Relaxed structures: Ga2AlAsSb2

In Ga2AlAsSb2, one Ga atom in 8 (site 1 of 4) was replaced by Mg, Zn or In. All runs used one cell of 24 atoms, in which the atoms and the lattice relaxed.

Ga2AlAsSb2 (Pm), relaxed in r2SCAN:
{"group": "Pm", "cell": {"a": 7.345, "b": 4.238, "c": 10.364, "beta": 90.02}, "sites": [["Al", "1a", 0.6508, 0, 0.3234], ["Al", "1b", 0.4973, 0.5, 0.0113], ["As", "1b", 0.1708, 0.5, 0.5828], ["As", "1b", 0.4956, 0.5, 0.2515], ["Ga", "1a", 0.0025, 0, 0.0024], ["Ga", "1a", 0.3236, 0, 0.6614], ["Ga", "1b", 0.1778, 0.5, 0.3423], ["Ga", "1b", 0.8473, 0.5, 0.6592], ["Sb", "1a", 0.0017, 0, 0.2556], ["Sb", "1a", 0.3336, 0, 0.9161], ["Sb", "1a", 0.6656, 0, 0.5778], ["Sb", "1b", 0.8334, 0.5, 0.9161]]}

Ga2AlAsSb2 (Pm), relaxed in PBEsol:
{"group": "Pm", "cell": {"a": 7.333, "b": 4.225, "c": 10.335, "beta": 90.02}, "sites": [["Al", "1a", 0.6506, 0, 0.3234], ["Al", "1b", 0.4977, 0.5, 0.0115], ["As", "1b", 0.1709, 0.5, 0.583], ["As", "1b", 0.4947, 0.5, 0.2519], ["Ga", "1a", 0.0031, 0, 0.0027], ["Ga", "1a", 0.3235, 0, 0.6607], ["Ga", "1b", 0.1777, 0.5, 0.3426], ["Ga", "1b", 0.8477, 0.5, 0.6591], ["Sb", "1a", 0.0014, 0, 0.2558], ["Sb", "1a", 0.3337, 0, 0.9155], ["Sb", "1a", 0.6655, 0, 0.5781], ["Sb", "1b", 0.8334, 0.5, 0.9159]]}

Ga2AlAsSb2 (Pm), relaxed in r2SCAN+D3(BJ)-ATM:
{"group": "Pm", "cell": {"a": 7.315, "b": 4.22, "c": 10.322, "beta": 90.02}, "sites": [["Al", "1a", 0.6507, 0, 0.3233], ["Al", "1b", 0.4973, 0.5, 0.0114], ["As", "1b", 0.1709, 0.5, 0.5829], ["As", "1b", 0.4955, 0.5, 0.2516], ["Ga", "1a", 0.0025, 0, 0.0025], ["Ga", "1a", 0.3236, 0, 0.6613], ["Ga", "1b", 0.1779, 0.5, 0.3424], ["Ga", "1b", 0.8474, 0.5, 0.6592], ["Sb", "1a", 0.0017, 0, 0.2557], ["Sb", "1a", 0.3337, 0, 0.916], ["Sb", "1a", 0.6656, 0, 0.5777], ["Sb", "1b", 0.8333, 0.5, 0.916]]}

Ga2AlAsSb2 (Pm), relaxed in HSE12:
{"group": "Pm", "cell": {"a": 7.332, "b": 4.23, "c": 10.362, "beta": 90.0}, "sites": [["Al", "1a", 0.4974, 0, 0.9888], ["Al", "1b", 0.6514, 0.5, 0.6764], ["As", "1a", 0.1707, 0, 0.417], ["As", "1a", 0.4959, 0, 0.7486], ["Ga", "1a", 0.178, 0, 0.6577], ["Ga", "1a", 0.8469, 0, 0.3407], ["Ga", "1b", 0.0022, 0.5, 0.9975], ["Ga", "1b", 0.3237, 0.5, 0.3385], ["Sb", "1a", 0.833, 0, 0.0841], ["Sb", "1b", 0.0017, 0.5, 0.7445], ["Sb", "1b", 0.3337, 0.5, 0.0838], ["Sb", "1b", 0.6654, 0.5, 0.4224]]}

Ga2AlAsSb2 (Pm), relaxed in HSE06:
{"group": "Pm", "cell": {"a": 7.348, "b": 4.239, "c": 10.382, "beta": 90.01}, "sites": [["Al", "1a", 0.6514, 0, 0.3235], ["Al", "1b", 0.4975, 0.5, 0.0113], ["As", "1b", 0.1707, 0.5, 0.583], ["As", "1b", 0.4961, 0.5, 0.2513], ["Ga", "1a", 0.0021, 0, 0.0025], ["Ga", "1a", 0.3237, 0, 0.6616], ["Ga", "1b", 0.178, 0.5, 0.3422], ["Ga", "1b", 0.8468, 0.5, 0.6592], ["Sb", "1a", 0.0016, 0, 0.2555], ["Sb", "1a", 0.3338, 0, 0.9164], ["Sb", "1a", 0.6653, 0, 0.5775], ["Sb", "1b", 0.8329, 0.5, 0.9159]]}

Mg substituting for Ga (site 1 of 4) in Ga2AlAsSb2 (Pm), 1 in 8, relaxed in r2SCAN:
24
Lattice="-7.3574 -4.2199 -0.0268 7.3574 -4.2199 0.0268 0.0379 -4.2199 10.5006" pbc="T T T"
Ga 0.013 -4.22 0.027
Mg -0.011 -8.44 0.134
Al -3.703 -6.31 0.109
Al 3.655 -6.35 0.135
As -3.691 -6.332 2.609
As 3.667 -6.327 2.636
Sb 0.034 -4.22 2.669
Sb 0.058 -8.44 2.826
Al -2.55 -4.22 3.378
Al 4.817 -4.22 3.405
Ga -6.014 -6.342 3.619
Ga 1.343 -6.318 3.646
Sb -2.477 -8.44 6.001
Sb -2.44 -4.22 6.033
As -6.069 -6.348 6.116
As 1.288 -6.312 6.143
Ga -1.112 -10.524 6.887
Ga -1.112 -6.356 6.887
Ga 2.406 -8.44 6.955
Ga 2.415 -4.22 6.992
Sb -1.234 -10.502 9.53
Sb -1.234 -6.377 9.53
Sb -4.841 -8.44 9.573
Sb 2.494 -8.44 9.616

Mg substituting for Ga (site 1 of 4) in Ga2AlAsSb2 (Pm), 1 in 8, relaxed in PBEsol:
24
Lattice="-7.3228 -4.2114 -0.0274 7.3228 -4.2114 0.0274 0.0388 -4.2114 10.4743" pbc="T T T"
Ga 0.009 -4.211 0.019
Al -3.687 -6.296 0.107
Al 3.636 -6.338 0.134
Mg -0.038 -8.423 0.157
As -3.672 -6.32 2.602
As 3.651 -6.314 2.63
Sb 0.04 -4.211 2.655
Sb 0.07 -8.423 2.843
Al -2.534 -4.211 3.367
Al 4.797 -4.211 3.394
Ga -5.979 -6.339 3.613
Ga 1.344 -6.296 3.641
Sb -2.468 -8.423 5.985
Sb -2.424 -4.211 6.015
As -6.035 -6.337 6.102
As 1.287 -6.297 6.129
Ga -1.105 -10.501 6.861
Ga 2.397 -8.423 6.933
Ga -1.105 -6.345 6.861
Ga 2.401 -4.211 6.982
Sb -1.227 -10.481 9.497
Sb -1.227 -6.365 9.497
Sb -4.835 -8.423 9.554
Sb 2.485 -8.423 9.584

Mg substituting for Ga (site 1 of 4) in Ga2AlAsSb2 (Pm), 1 in 8, relaxed in r2SCAN+D3(BJ)-ATM:
24
Lattice="-7.3245 -4.2024 -0.0294 7.3245 -4.2024 0.0294 0.0416 -4.2024 10.4591" pbc="T T T"
Ga 0.012 -4.202 0.026
Mg -0.017 -8.405 0.139
Al -3.687 -6.285 0.107
Al 3.638 -6.323 0.137
As -3.672 -6.306 2.597
As 3.652 -6.301 2.626
Sb 0.036 -4.202 2.658
Sb 0.063 -8.405 2.82
Al -2.537 -4.202 3.362
Al 4.797 -4.202 3.391
Ga -5.983 -6.318 3.604
Ga 1.342 -6.289 3.633
Sb -2.465 -8.405 5.976
Sb -2.427 -4.202 6.007
As -6.039 -6.322 6.091
As 1.285 -6.285 6.12
Ga -1.104 -10.48 6.857
Ga 2.397 -8.405 6.927
Ga -1.104 -6.33 6.857
Ga 2.403 -4.202 6.966
Sb -1.225 -10.46 9.489
Sb -4.819 -8.405 9.534
Sb -1.225 -6.349 9.489
Sb 2.486 -8.405 9.576

Mg substituting for Ga (site 1 of 4) in Ga2AlAsSb2 (Pm), 1 in 8, relaxed in HSE06:
24
Lattice="-7.332 -4.2303 -0.012 7.332 -4.2303 0.012 0.0165 -4.2303 10.5288" pbc="T T T"
Ga 0.002 -4.23 0.028
Mg -0.011 -8.461 0.144
Al 3.643 -6.359 0.137
Al -3.689 -6.332 0.125
As -3.68 -6.349 2.626
As 3.652 -6.342 2.638
Sb 0.029 -4.23 2.675
Sb 0.05 -8.461 2.833
Al -2.544 -4.23 3.394
Al 4.797 -4.23 3.41
Ga -6.005 -6.357 3.638
Ga 1.327 -6.334 3.65
Sb -2.481 -8.461 6.023
As -6.062 -6.363 6.144
Sb -2.445 -4.23 6.05
As 1.27 -6.328 6.156
Ga -1.127 -10.551 6.904
Ga -1.127 -6.37 6.904
Ga 2.384 -8.461 6.967
Ga 2.392 -4.23 7.001
Sb -1.247 -10.532 9.553
Sb -4.831 -8.461 9.603
Sb 2.467 -8.461 9.635
Sb -1.247 -6.389 9.553

Zn substituting for Ga (site 1 of 4) in Ga2AlAsSb2 (Pm), 1 in 8, relaxed in r2SCAN:
24
Lattice="-7.3579 -4.1892 -0.0185 7.3579 -4.1892 0.0185 0.0262 -4.1892 10.4138" pbc="T T T"
Ga 0.019 -4.189 0.034
Zn 0.033 -8.378 0.076
Al -3.693 -6.26 0.106
Al 3.665 -6.308 0.124
Sb 0.02 -8.378 2.642
As -3.709 -6.286 2.598
As 3.649 -6.282 2.617
Sb 0.019 -4.189 2.655
Al -2.561 -4.189 3.356
Al 4.816 -4.189 3.374
Ga -6.037 -6.267 3.564
Ga 1.321 -6.3 3.583
Sb -2.46 -8.378 5.992
Sb -2.448 -4.189 6
As -6.086 -6.291 6.057
As 1.271 -6.276 6.076
Ga -1.104 -10.463 6.874
Ga 2.398 -8.378 6.891
Ga -1.104 -6.294 6.874
Ga 2.407 -4.189 6.919
Sb -1.199 -10.504 9.521
Sb -4.923 -8.378 9.523
Sb 2.477 -8.378 9.537
Sb -1.199 -6.253 9.521

Zn substituting for Ga (site 1 of 4) in Ga2AlAsSb2 (Pm), 1 in 8, relaxed in PBEsol:
24
Lattice="-7.3197 -4.1866 -0.0154 7.3197 -4.1866 0.0154 0.0217 -4.1866 10.3816" pbc="T T T"
Ga 0.009 -4.187 0.027
Zn 0.024 -8.373 0.075
Al -3.673 -6.255 0.108
Al 3.647 -6.304 0.123
Sb 0.022 -8.373 2.629
As -3.696 -6.282 2.595
As 3.624 -6.278 2.61
Sb 0.02 -4.187 2.644
Al -2.549 -4.187 3.345
Al 4.789 -4.187 3.36
Ga -6.012 -6.264 3.559
Ga 1.308 -6.296 3.574
Sb -2.446 -8.373 5.974
As -6.054 -6.287 6.043
Sb -2.433 -4.187 5.984
As 1.266 -6.273 6.059
Ga -1.101 -10.456 6.856
Ga 2.385 -8.373 6.867
Ga -1.101 -6.291 6.856
Ga 2.393 -4.187 6.894
Sb -1.19 -10.503 9.494
Sb -4.907 -8.373 9.493
Sb 2.463 -8.373 9.503
Sb -1.19 -6.243 9.494

Zn substituting for Ga (site 1 of 4) in Ga2AlAsSb2 (Pm), 1 in 8, relaxed in r2SCAN+D3(BJ)-ATM:
24
Lattice="-7.3342 -4.1672 -0.0182 7.3342 -4.1672 0.0182 0.0258 -4.1672 10.3731" pbc="T T T"
Ga 0.025 -4.167 0.035
Zn 0.034 -8.334 0.076
Al 3.655 -6.277 0.124
Al -3.679 -6.224 0.106
Sb 0.016 -8.334 2.632
As -3.701 -6.253 2.589
As 3.634 -6.249 2.607
Sb 0.016 -4.167 2.645
Al -2.554 -4.167 3.342
Al 4.798 -4.167 3.36
Ga 1.317 -6.268 3.57
Ga -6.017 -6.234 3.552
Sb -2.453 -8.334 5.969
As -6.066 -6.258 6.034
Sb -2.44 -4.167 5.977
As 1.268 -6.243 6.053
Ga -1.097 -10.407 6.848
Ga -1.097 -6.261 6.848
Ga 2.391 -8.334 6.863
Ga 2.402 -4.167 6.891
Sb -1.198 -10.449 9.483
Sb -4.912 -8.334 9.484
Sb 2.471 -8.334 9.497
Sb -1.198 -6.22 9.483

Zn substituting for Ga (site 1 of 4) in Ga2AlAsSb2 (Pm), 1 in 8, relaxed in HSE06:
24
Lattice="-7.3104 -4.2145 -0.0067 7.3104 -4.2145 0.0067 0.0092 -4.2145 10.4537" pbc="T T T"
Ga 0 -4.215 0.034
Zn 0.012 -8.429 0.089
Al -3.673 -6.304 0.126
Al 3.637 -6.339 0.133
As -3.679 -6.324 2.617
As 3.631 -6.319 2.623
Sb 0.028 -8.429 2.664
Sb 0.022 -4.215 2.661
Al -2.544 -4.215 3.376
Al 4.785 -4.215 3.383
Ga -6.007 -6.309 3.59
Ga 1.303 -6.335 3.597
Sb -2.455 -8.429 6.011
Sb -2.44 -4.215 6.021
As -6.056 -6.329 6.091
As 1.254 -6.315 6.097
Ga -1.12 -10.525 6.896
Ga 2.37 -8.429 6.915
Ga -1.12 -6.333 6.896
Ga 2.376 -4.215 6.938
Sb -1.204 -10.56 9.546
Sb -1.204 -6.298 9.546
Sb -4.887 -8.429 9.559
Sb 2.453 -8.429 9.568

In substituting for Ga (site 1 of 4) in Ga2AlAsSb2 (Pm), 1 in 8, relaxed in r2SCAN:
24
Lattice="-7.3844 -4.2648 0.0016 7.3844 -4.2648 -0.0016 -0.0023 -4.2648 10.4273" pbc="T T T"
Ga 0.017 -4.265 0.016
In 0.005 -8.53 0.057
Al -3.714 -6.398 0.115
Al 3.671 -6.396 0.113
As -3.72 -6.396 2.614
As 3.665 -6.399 2.613
Sb 0.016 -4.265 2.657
Sb 0.021 -8.53 2.819
Al -2.575 -4.265 3.37
Al 4.792 -4.265 3.37
Ga -6.055 -6.42 3.597
Ga 1.329 -6.375 3.595
Sb -2.492 -8.53 5.996
Sb -2.471 -4.265 6.019
As -6.118 -6.408 6.095
As 1.266 -6.386 6.094
Ga -1.139 -10.648 6.839
Ga -1.139 -6.411 6.839
Ga 2.391 -8.53 6.899
Ga 2.397 -4.265 6.905
Sb -1.283 -10.583 9.499
Sb -4.835 -8.53 9.529
Sb -1.283 -6.476 9.499
Sb 2.461 -8.53 9.553

In substituting for Ga (site 1 of 4) in Ga2AlAsSb2 (Pm), 1 in 8, relaxed in PBEsol:
24
Lattice="-7.37 -4.2508 0.0011 7.37 -4.2508 -0.0011 -0.0016 -4.2508 10.3954" pbc="T T T"
Ga 0.025 -4.251 0.02
In 0.005 -8.502 0.064
Al -3.704 -6.378 0.117
Al 3.666 -6.375 0.116
As -3.717 -6.374 2.61
As 3.653 -6.378 2.609
Sb 0.014 -4.251 2.65
Sb 0.019 -8.502 2.817
Al -2.57 -4.251 3.36
Al 4.78 -4.251 3.358
Ga -6.042 -6.401 3.587
Ga 1.328 -6.352 3.586
Sb -2.49 -8.502 5.981
Sb -2.466 -4.251 6.004
As -6.104 -6.387 6.077
As 1.266 -6.366 6.076
Ga -1.132 -10.612 6.814
Ga -1.132 -6.391 6.814
Ga 2.385 -8.502 6.868
Ga 2.389 -4.251 6.88
Sb -1.28 -10.546 9.466
Sb -4.829 -8.502 9.496
Sb 2.46 -8.502 9.515
Sb -1.28 -6.457 9.466

In substituting for Ga (site 1 of 4) in Ga2AlAsSb2 (Pm), 1 in 8, relaxed in r2SCAN+D3(BJ)-ATM:
24
Lattice="-7.3539 -4.2469 0.0013 7.3539 -4.2469 -0.0013 -0.0019 -4.2469 10.3851" pbc="T T T"
Ga 0.017 -4.247 0.018
In 0.003 -8.494 0.061
Al -3.698 -6.371 0.115
Al 3.656 -6.369 0.113
As -3.704 -6.369 2.604
As 3.65 -6.372 2.602
Sb 0.016 -4.247 2.647
Sb 0.021 -8.494 2.812
Al -2.565 -4.247 3.356
Al 4.771 -4.247 3.355
Ga -6.028 -6.394 3.583
Ga 1.326 -6.347 3.582
Sb -2.483 -8.494 5.971
Sb -2.461 -4.247 5.994
As -6.091 -6.381 6.071
As 1.263 -6.36 6.07
Ga -1.133 -10.603 6.81
Ga -1.133 -6.384 6.81
Ga 2.381 -8.494 6.87
Ga 2.386 -4.247 6.878
Sb -1.278 -10.538 9.458
Sb -4.815 -8.494 9.49
Sb 2.451 -8.494 9.513
Sb -1.278 -6.45 9.458

In substituting for Ga (site 1 of 4) in Ga2AlAsSb2 (Pm), 1 in 8, relaxed in HSE12:
24
Lattice="-7.3702 -4.2548 -0.0003 7.3702 -4.2548 0.0003 0.0005 -4.2548 10.4219" pbc="T T T"
Ga 0.016 -4.255 0.019
In 0.006 -8.51 0.053
Al -3.705 -6.383 0.113
Al 3.666 -6.381 0.114
As -3.711 -6.381 2.612
As 3.659 -6.384 2.612
Sb 0.015 -4.255 2.656
Sb 0.019 -8.51 2.806
Al -2.566 -4.255 3.371
Al 4.788 -4.255 3.372
Ga -6.044 -6.403 3.592
Ga 1.326 -6.362 3.593
Sb -2.486 -8.51 5.992
Sb -2.466 -4.255 6.015
As -6.107 -6.392 6.092
As 1.264 -6.373 6.092
Ga -1.138 -10.623 6.838
Ga -1.138 -6.396 6.838
Ga 2.388 -8.51 6.897
Ga 2.395 -4.255 6.902
Sb -1.277 -10.561 9.495
Sb -4.823 -8.51 9.523
Sb 2.46 -8.51 9.549
Sb -1.277 -6.458 9.495

In substituting for Ga (site 1 of 4) in Ga2AlAsSb2 (Pm), 1 in 8, relaxed in HSE06:
24
Lattice="-7.3867 -4.2649 0.0001 7.3867 -4.2649 -0.0001 -0.0002 -4.2649 10.4418" pbc="T T T"
Ga 0.015 -4.265 0.018
In 0.009 -8.53 0.053
Al -3.713 -6.4 0.115
Al 3.674 -6.395 0.115
As -3.719 -6.396 2.617
As 3.668 -6.399 2.617
Sb 0.014 -4.265 2.661
Sb 0.018 -8.53 2.812
Al -2.572 -4.265 3.376
Al 4.798 -4.265 3.377
Ga -6.058 -6.418 3.599
Ga 1.329 -6.377 3.599
Sb -2.492 -8.53 6.002
Sb -2.473 -4.265 6.025
As -6.121 -6.407 6.104
As 1.266 -6.388 6.104
Ga -1.142 -10.649 6.851
Ga 2.393 -8.53 6.911
Ga -1.142 -6.411 6.851
Ga 2.4 -4.265 6.915
Sb -1.282 -10.587 9.513
Sb -4.831 -8.53 9.543
Sb -1.282 -6.472 9.513
Sb 2.465 -8.53 9.569
